Relaxed structures: W2Mo2SeS7

Biaxial strain was applied to W2Mo2SeS7 in the (100) plane. Positive strain is tensile. Indices refer to the conventional cell of the ordered crystal (Cm). On the hexagonal axes of the simpler crystal in which Se and S aren't told apart, (100) is of the type {0001}. The atoms and the rest of the lattice relaxed, so that the only stress is the imposed one.

W2Mo2SeS7 (Cm), +1% biaxial strain in the (100) plane, relaxed in PBE+D3(BJ) (GPAW):
{"group": "Cm", "cell": {"a": 24.919, "b": 3.198, "c": 5.536, "beta": 102.82}, "sites": [["Mo", "2a", 0.0007, 0.5, 0.8343], ["Mo", "2a", 0.0008, 0, 0.3341], ["S", "2a", 0.0646, 0, 0.7314], ["S", "2a", 0.0647, 0.5, 0.2313], ["S", "2a", 0.1835, 0.5, 0.0162], ["S", "2a", 0.1846, 0, 0.5183], ["S", "2a", 0.3122, 0.5, 0.1454], ["S", "2a", 0.437, 0, 0.1045], ["S", "2a", 0.4371, 0.5, 0.6033], ["Se", "2a", 0.3189, 0, 0.6521], ["W", "2a", 0.2479, 0.5, 0.4118], ["W", "2a", 0.248, 0, 0.9172]]}

W2Mo2SeS7 (Cm), +2% biaxial strain in the (100) plane, relaxed in PBE+D3(BJ) (GPAW):
{"group": "Cm", "cell": {"a": 24.853, "b": 3.23, "c": 5.591, "beta": 102.99}, "sites": [["Mo", "2a", 0.0007, 0.5, 0.8343], ["Mo", "2a", 0.0008, 0, 0.3341], ["S", "2a", 0.0644, 0, 0.7312], ["S", "2a", 0.0644, 0.5, 0.2311], ["S", "2a", 0.1837, 0.5, 0.0163], ["S", "2a", 0.1849, 0, 0.5187], ["S", "2a", 0.312, 0.5, 0.1452], ["S", "2a", 0.4372, 0, 0.1046], ["S", "2a", 0.4373, 0.5, 0.6035], ["Se", "2a", 0.3187, 0, 0.6519], ["W", "2a", 0.248, 0.5, 0.4116], ["W", "2a", 0.248, 0, 0.9175]]}

W2Mo2SeS7 (Cm), +3% biaxial strain in the (100) plane, relaxed in PBE+D3(BJ) (GPAW):
{"group": "Cm", "cell": {"a": 24.791, "b": 3.261, "c": 5.646, "beta": 103.15}, "sites": [["Mo", "2a", 0.0007, 0.5, 0.8343], ["Mo", "2a", 0.0008, 0, 0.334], ["S", "2a", 0.0641, 0, 0.7309], ["S", "2a", 0.0642, 0.5, 0.2309], ["S", "2a", 0.1839, 0.5, 0.0165], ["S", "2a", 0.1852, 0, 0.5191], ["S", "2a", 0.3118, 0.5, 0.145], ["S", "2a", 0.4373, 0, 0.1048], ["S", "2a", 0.4375, 0.5, 0.6037], ["Se", "2a", 0.3184, 0, 0.6517], ["W", "2a", 0.248, 0.5, 0.4113], ["W", "2a", 0.248, 0, 0.9179]]}

W2Mo2SeS7 (Cm), +3% biaxial strain in the (100) plane, other dimensions held, relaxed in PBE+D3(BJ) (GPAW):
{"group": "Cm", "cell": {"a": 25.026, "b": 3.261, "c": 5.646, "beta": 103.03}, "sites": [["Mo", "2a", 0.0007, 0.5, 0.8343], ["Mo", "2a", 0.0008, 0, 0.334], ["S", "2a", 0.0636, 0, 0.7303], ["S", "2a", 0.0636, 0.5, 0.2303], ["S", "2a", 0.1845, 0.5, 0.0172], ["S", "2a", 0.1858, 0, 0.5197], ["S", "2a", 0.3112, 0.5, 0.1444], ["S", "2a", 0.4379, 0, 0.1053], ["S", "2a", 0.438, 0.5, 0.6043], ["Se", "2a", 0.3178, 0, 0.6511], ["W", "2a", 0.248, 0.5, 0.4114], ["W", "2a", 0.248, 0, 0.9178]]}
